Relaxed structures: Ru3Ir

Biaxial strain was applied to Ru3Ir in the (11-20) plane. Positive strain is tensile. The atoms and the rest of the lattice relaxed, so that the only stress is the imposed one.

Ru3Ir (P-3m1), -2% biaxial strain in the (11-20) plane, relaxed in r2SCAN (VASP):
{"group": "C2/m", "cell": {"a": 4.608, "b": 2.753, "c": 16.88, "beta": 90.0}, "sites": [["Ir", "4i", 0.1672, 0.5, 0.0657], ["Ru", "4i", 0.1676, 0.5, 0.3141], ["Ru", "4i", 0.1679, 0.5, 0.8083], ["Ru", "4i", 0.1679, 0.5, 0.5623]]}

Ru3Ir (P-3m1), -2% biaxial strain in the (11-20) plane, relaxed in PBEsol (VASP):
{"group": "C2/m", "cell": {"a": 4.581, "b": 2.737, "c": 16.794, "beta": 90.0}, "sites": [["Ir", "4i", 0.1674, 0.5, 0.0657], ["Ru", "4i", 0.1677, 0.5, 0.3141], ["Ru", "4i", 0.1679, 0.5, 0.8083], ["Ru", "4i", 0.168, 0.5, 0.5622]]}

Ru3Ir (P-3m1), -1% biaxial strain in the (11-20) plane, relaxed in r2SCAN (VASP):
{"group": "C2/m", "cell": {"a": 4.655, "b": 2.733, "c": 17.052, "beta": 90.0}, "sites": [["Ir", "4i", 0.1668, 0.5, 0.0657], ["Ru", "4i", 0.167, 0.5, 0.314], ["Ru", "4i", 0.1672, 0.5, 0.5624], ["Ru", "4i", 0.1672, 0.5, 0.8083]]}

Ru3Ir (P-3m1), -1% biaxial strain in the (11-20) plane, relaxed in PBEsol (VASP):
{"group": "C2/m", "cell": {"a": 4.628, "b": 2.717, "c": 16.965, "beta": 90.0}, "sites": [["Ir", "4i", 0.1669, 0.5, 0.0657], ["Ru", "4i", 0.1671, 0.5, 0.3141], ["Ru", "4i", 0.1672, 0.5, 0.8083], ["Ru", "4i", 0.1672, 0.5, 0.5623]]}

Ru3Ir (P-3m1), +1% biaxial strain in the (11-20) plane, relaxed in r2SCAN (VASP):
{"group": "C2/m", "cell": {"a": 4.749, "b": 2.699, "c": 17.396, "beta": 90.0}, "sites": [["Ir", "4i", 0.1668, 0.5, 0.0659], ["Ru", "4i", 0.1661, 0.5, 0.8083], ["Ru", "4i", 0.1662, 0.5, 0.5625], ["Ru", "4i", 0.1665, 0.5, 0.3139]]}

Ru3Ir (P-3m1), +1% biaxial strain in the (11-20) plane, relaxed in PBEsol (VASP):
{"group": "C2/m", "cell": {"a": 4.722, "b": 2.683, "c": 17.308, "beta": 90.0}, "sites": [["Ir", "4i", 0.1667, 0.5, 0.0659], ["Ru", "4i", 0.1662, 0.5, 0.8084], ["Ru", "4i", 0.1662, 0.5, 0.5624], ["Ru", "4i", 0.1664, 0.5, 0.314]]}

Ru3Ir (P-3m1), +2% biaxial strain in the (11-20) plane, relaxed in r2SCAN (VASP):
{"group": "C2/m", "cell": {"a": 4.796, "b": 2.684, "c": 17.569, "beta": 90.0}, "sites": [["Ir", "4i", 0.1673, 0.5, 0.0661], ["Ru", "4i", 0.1655, 0.5, 0.8083], ["Ru", "4i", 0.1659, 0.5, 0.5626], ["Ru", "4i", 0.1665, 0.5, 0.3139]]}

Ru3Ir (P-3m1), +2% biaxial strain in the (11-20) plane, relaxed in PBEsol (VASP):
{"group": "C2/m", "cell": {"a": 4.768, "b": 2.669, "c": 17.479, "beta": 90.0}, "sites": [["Ir", "4i", 0.1669, 0.5, 0.066], ["Ru", "4i", 0.1657, 0.5, 0.8084], ["Ru", "4i", 0.1658, 0.5, 0.5625], ["Ru", "4i", 0.1663, 0.5, 0.314]]}

Ru3Ir (P-3m1), +2% biaxial strain in the (11-20) plane, other dimensions held, relaxed in r2SCAN (VASP):
{"group": "C2/m", "cell": {"a": 4.796, "b": 2.715, "c": 17.569, "beta": 90.0}, "sites": [["Ir", "4i", 0.1671, 0.5, 0.0661], ["Ru", "4i", 0.1661, 0.5, 0.8083], ["Ru", "4i", 0.1662, 0.5, 0.5626], ["Ru", "4i", 0.1665, 0.5, 0.3139]]}

Ru3Ir (P-3m1), +2% biaxial strain in the (11-20) plane, other dimensions held, relaxed in PBEsol (VASP):
{"group": "C2/m", "cell": {"a": 4.768, "b": 2.699, "c": 17.479, "beta": 90.0}, "sites": [["Ir", "4i", 0.1668, 0.5, 0.066], ["Ru", "4i", 0.1661, 0.5, 0.8084], ["Ru", "4i", 0.1662, 0.5, 0.5625], ["Ru", "4i", 0.1665, 0.5, 0.3139]]}
